Relaxed structures: CoNiSi

The amount of Mo in CoNiSi was varied, by putting it in place of one Co atom in cells of 24 and 12 atoms. In each cell the atoms and the lattice relaxed.

Mo substituting for Co in CoNiSi (Pnma), 12.5% Mo, relaxed in r2SCAN:
24
Lattice="-5.0813 3.6687 -0.0032 5.0813 3.6687 0.0032 -0.0047 -3.6687 -6.9764" pbc="T T T"
Ni -1.702 0.917 -6.57
Ni 3.383 0.917 -6.521
Si -3.981 0.917 -6.162
Si 1.096 0.917 -6.201
Co -0.195 -0.912 -5.555
Co -0.195 2.746 -5.555
Co -2.726 2.708 -4.885
Co 2.355 2.795 -4.882
Si -1.351 0.917 -4.376
Si 3.56 0.917 -4.263
Ni 0.87 0.917 -3.96
Ni 0.762 4.586 -3.943
Ni -0.837 -0.955 -3.075
Ni -0.837 2.789 -3.075
Si 1.358 2.687 -2.693
Si -3.724 2.816 -2.696
Mo -2.354 0.917 -2.076
Co 2.729 0.917 -2.05
Co 0.227 0.917 -1.409
Co 0.189 4.586 -1.418
Si 4.031 2.73 -0.774
Si -1.05 2.773 -0.777
Ni 1.707 2.744 -0.399
Ni -3.374 2.759 -0.402

Mo substituting for Co in CoNiSi (Pnma), 12.5% Mo, relaxed in PBEsol:
24
Lattice="-5.0382 3.6758 -0.002 5.0382 3.6758 0.002 -0.0031 -3.6758 -6.9851" pbc="T T T"
Ni -1.681 0.919 -6.576
Ni 3.372 0.919 -6.522
Si -3.966 0.919 -6.178
Si 1.072 0.919 -6.225
Co -0.189 -0.912 -5.539
Co -0.189 2.75 -5.539
Co -2.703 2.72 -4.915
Co 2.335 2.793 -4.913
Si -1.364 0.919 -4.372
Si 3.521 0.919 -4.256
Ni 0.868 0.919 -3.975
Ni 0.774 4.595 -3.945
Ni -0.841 -0.951 -3.071
Ni -0.841 2.789 -3.071
Si 1.368 2.688 -2.713
Si -3.671 2.826 -2.715
Mo -2.333 0.919 -2.046
Co 2.706 0.919 -2.041
Co 0.22 0.919 -1.43
Co 0.186 4.595 -1.44
Si 4.015 2.734 -0.761
Si -1.024 2.78 -0.763
Ni 1.683 2.748 -0.405
Ni -3.356 2.766 -0.407

Mo substituting for Co in CoNiSi (Pnma), 25% Mo, spin-polarized, relaxed in r2SCAN:
12
Lattice="0 -3.6275 0 -5.5011 0 -0.0268 -0.0412 0 -6.8925" pbc="T T T"
Ni -1.947 -2.721 -6.494
Si -4.207 -2.721 -6.075
Co -0.243 -0.907 -5.583
Co -2.954 -0.907 -4.717
Si -1.403 -2.721 -4.359
Ni -4.696 -2.721 -3.911
Ni -0.837 -0.907 -3.072
Si -4.202 -0.907 -2.607
Mo -2.572 -2.721 -2.178
Co -5.3 -2.721 -1.331
Si -1.286 -0.907 -0.815
Ni -3.606 -0.907 -0.372

Mo substituting for Co in CoNiSi (Pnma), 25% Mo, spin-polarized, relaxed in PBEsol:
12
Lattice="0 -3.577 0 -5.4283 0 -0.0503 -0.07 0 -6.9194" pbc="T T T"
Ni -1.959 -2.683 -6.546
Si -4.198 -2.683 -6.086
Co -0.248 -0.894 -5.647
Co -2.96 -0.894 -4.747
Si -1.433 -2.683 -4.42
Ni -4.662 -2.683 -3.925
Ni -0.876 -0.894 -3.125
Si -4.182 -0.894 -2.62
Mo -2.55 -2.683 -2.176
Co -5.194 -2.683 -1.29
Si -1.196 -0.894 -0.842
Ni -3.531 -0.894 -0.396
